Crystal record: FeHf2Si2 (P4/mbm)

This crystal was built from FeTi2Si2 (P4/mbm) by replacing Ti by Hf.

How was it computed?
We optimised the atoms and lattice with plane-wave PBEsol in VASP, keeping the symmetry. For comparison we relaxed it with the machine-learned potential PET-OMat-S and r2SCAN (VASP).

Computing times, on virtual CPUs of a shared Intel Xeon server
Method | k-points | One run
PBEsol (VASP) | 5×5×9 | not given
OFR2 (VASP) | 5×5×9 | not given
r2SCAN (VASP) | 5×5×9 | not given
PET-OMat-S | n/a | under 1 s on 1 CPU
PBEsol+DMFT (w2dynamics) | 8×6×6 | 5.6 min on 8 CPUs
One run is the wall time to compute the 10-atom cell from scratch, at fixed geometry with those k-points, plus any analysis of its bands, orbitals and charges, which differs between methods. DMFT's k-points and times are for primitive cells, which can have fewer atoms, and one run covers its bands and all the iterations of its loop.

A machine-learned potential finds that this structure, once disturbed, distorts and gains at least 8 meV per atom. The properties listed below are for a state with no moment on Fe. The density of states is a broadened average over interpolated bands, and can be 20% or more from the value at the Fermi level itself. A review of the runs doubts the formation energy from r2SCAN (VASP), as a missing or small moment may come from starting with too little spin, or none.

Where are the atoms?
The crystal is tetragonal, P4/mbm (No. 127), with a = 6.086 Å, c = 4.101 Å. Its sites are Si 4h (0.140, 0.360, 1/2); Hf 4g (0.327, 0.173, 0); Fe 2b (0, 0, 1/2).

What does the calculation predict?
Property | Method and value
Formation energy (eV/atom) | PBEsol gives −0.794, PET-OMat-S gives −0.718, r2SCAN gives −0.639
Volume per atom (Å³) | PBEsol gives 15.19, PET-OMat-S gives 15.73, r2SCAN gives 15.36
Density of states at E_F (states/eV per atom) | PBEsol gives 0.58, r2SCAN gives 0.62

It has no band gap in PBEsol, and the states at the Fermi level are mainly Fe d and Hf d. Dynamical mean-field theory (PBEsol+DMFT in w2dynamics; U = 6.6 eV and J = 0.82 eV on Fe d) describes the paramagnet at 600 K. Such results depend on U and J. The paramagnet is a Fermi liquid. It has a mass enhancement of 1.6 and no large unscreened d moment.

What is known of its stability?
At 0 K, PET-OMat-S finds it unstable against strain.